Relaxed structures: Pb2SnSe3

One point defect at a time was put into Pb2SnSe3: Se vacancy (site 2 of 4); Se vacancy (site 4 of 4); H interstitial. The perfect cell has 24 atoms. Its lattice was held, and the atoms relaxed.

Pb2SnSe3 (P2/m), relaxed in LDA (VASP):
{"group": "P2/m", "cell": {"a": 5.997, "b": 6.027, "c": 9.489, "beta": 108.42}, "sites": [["Pb", "1b", 0, 0.5, 0], ["Pb", "1d", 0.5, 0, 0], ["Pb", "2n", 0.3331, 0.5, 0.6661], ["Se", "1a", 0, 0, 0], ["Se", "1e", 0.5, 0.5, 0], ["Se", "2m", 0.3316, 0, 0.6608], ["Se", "2n", 0.1663, 0.5, 0.3329], ["Sn", "2m", 0.1666, 0, 0.3322]]}

A neutral Se vacancy (site 2 of 4) in Pb2SnSe3 (P2/m), 24-atom cell, relaxed in PBEsol (GPAW):
23
Lattice="6.0368 0 6.0678 -6.0368 0 6.0678 3.0184 -9.0638 0" pbc="T T T"
Pb 3.018 -9.058 3.034
Pb -0.04 -6.064 3.034
Se 3.05 -5.993 3.034
Se -0.009 -3.02 3.034
Pb 3.166 -2.979 3.034
Sn -0.085 -3.034 6.046
Se -3.008 -9.022 6.063
Se 3.028 -9.022 6.073
Sn -3.088 -6.084 6.062
Sn 2.949 -6.084 6.074
Se 0.058 -5.958 6.067
Se 6.095 -5.958 6.069
Se -2.915 -3.058 6.066
Se 3.122 -3.058 6.069
Sn 5.952 -3.034 6.089
Pb -3.056 -0.018 6.068
Pb 2.981 -0.018 6.067
Se 0.021 -8.938 9.102
Se 3.022 -6.145 9.102
Pb -0.03 -5.83 9.102
Pb 2.976 -3.088 9.102
Pb -0.027 -0.242 9.102
Se 3.006 -0.042 9.102

A neutral Se vacancy (site 2 of 4) in Pb2SnSe3 (P2/m), 24-atom cell, relaxed in LDA (VASP):
23
Lattice="5.9971 0 6.0265 -5.9971 0 6.0265 2.9985 -9.0032 0" pbc="T T T"
Pb 3.004 -8.99 3.013
Pb -0.028 -6.023 3.013
Se 3.018 -5.952 3.013
Se 0.004 -3 3.013
Pb 3.128 -2.95 3.013
Se -2.993 -8.972 6.022
Se 3.004 -8.972 6.031
Sn -3.052 -6.042 6.023
Sn 2.945 -6.042 6.03
Se 0.042 -5.926 6.026
Se 6.039 -5.926 6.027
Se -2.913 -3.044 6.026
Sn -0.064 -3.013 6.008
Se 3.084 -3.044 6.027
Sn 5.933 -3.013 6.045
Pb -3.024 -0.015 6.029
Pb 2.973 -0.015 6.025
Se 0.012 -8.872 9.04
Se 2.991 -6.107 9.04
Pb -0.02 -5.776 9.04
Pb 2.944 -3.067 9.04
Pb -0.019 -0.232 9.04
Se 2.98 -0.045 9.04

A neutral Se vacancy (site 4 of 4) in Pb2SnSe3 (P2/m), 24-atom cell, relaxed in PBEsol (GPAW):
{"group": "C2/m", "cell": {"a": 12.074, "b": 12.136, "c": 9.553, "beta": 108.42}, "sites": [["Pb", "4g", 0, 0.2404, 0], ["Pb", "4i", 0.2441, 0, 0.9986], ["Pb", "8j", 0.166, 0.2502, 0.6654], ["Se", "2b", 0, 0.5, 0], ["Se", "4e", 0.25, 0.25, 0], ["Se", "4i", 0.167, 0, 0.6535], ["Se", "4i", 0.1706, 0.5, 0.6643], ["Se", "8j", 0.0833, 0.251, 0.3314], ["Sn", "4i", 0.0855, 0.5, 0.3311], ["Sn", "4i", 0.0868, 0, 0.3294]]}

A neutral Se vacancy (site 4 of 4) in Pb2SnSe3 (P2/m), 24-atom cell, relaxed in LDA (VASP):
{"group": "C2/m", "cell": {"a": 11.994, "b": 12.053, "c": 9.489, "beta": 108.42}, "sites": [["Pb", "4g", 0, 0.2399, 0], ["Pb", "4i", 0.2435, 0, 0.9981], ["Pb", "8j", 0.166, 0.2502, 0.6655], ["Se", "2b", 0, 0.5, 0], ["Se", "4e", 0.25, 0.25, 0], ["Se", "4i", 0.1665, 0, 0.6538], ["Se", "4i", 0.17, 0.5, 0.6641], ["Se", "8j", 0.0833, 0.2511, 0.3313], ["Sn", "4i", 0.0844, 0.5, 0.3313], ["Sn", "4i", 0.0855, 0, 0.3291]]}

A neutral H interstitial in Pb2SnSe3 (P2/m), 24-atom cell, relaxed in PBEsol (GPAW):
25
Lattice="6.0368 0 6.0678 -6.0368 0 6.0678 3.0184 -9.0638 0" pbc="T T T"
Pb -0.067 -6.039 3.007
Pb 2.952 -3.028 3.011
Pb -0.07 -0.003 3.008
Se 2.951 -0.006 3.04
Se 2.954 -6.048 3.107
Se -0.076 -3.026 3.092
Sn -3.072 -6.111 6.006
Sn 2.945 -6.127 6.006
Sn 0.046 -3.037 5.955
Sn 5.679 -3.022 5.967
Pb -0.062 -9.028 6.051
Se 2.952 -9.045 6.064
Pb 5.957 -8.998 6.052
Se -0.043 -5.991 6.07
Se 5.979 -5.945 6.071
Se -2.754 -3.062 6.099
Se 2.89 -3.034 6.092
Se 5.965 -0.008 6.065
H -4.513 -3.014 6.151
Pb -0.068 -6.039 9.082
Pb 2.946 -3.027 9.112
Pb -0.071 -0.001 9.085
Se 2.951 -0.008 9.109
Se 2.955 -6.048 9.178
Se -0.086 -3.023 9.216

A neutral H interstitial in Pb2SnSe3 (P2/m), 24-atom cell, relaxed in LDA (VASP):
25
Lattice="5.9971 0 6.0265 -5.9971 0 6.0265 2.9985 -9.0032 0" pbc="T T T"
Pb -0.066 -5.999 2.992
Pb 2.926 -3.01 2.994
Pb -0.07 -0.005 2.992
Se 2.931 -0.007 3.017
Se 2.935 -6.008 3.068
Se -0.077 -3.006 3.054
Sn 0.047 -3.013 5.932
Sn 5.637 -2.999 5.941
Pb -0.063 -8.973 6.016
Se 2.932 -8.988 6.021
Pb 5.918 -8.939 6.017
Sn -3.053 -6.066 5.977
Sn 2.924 -6.083 5.977
Se -0.04 -5.952 6.025
Se 5.943 -5.905 6.026
Se 2.868 -3.017 6.046
Se 5.924 -0.006 6.022
H -4.475 -2.982 6.11
Se -2.73 -3.043 6.052
Pb -0.066 -5.999 9.024
Pb -0.07 -0.004 9.026
Se 2.931 -0.008 9.045
Se 2.935 -6.008 9.097
Se -0.084 -3.004 9.135
Pb 2.922 -3.009 9.054
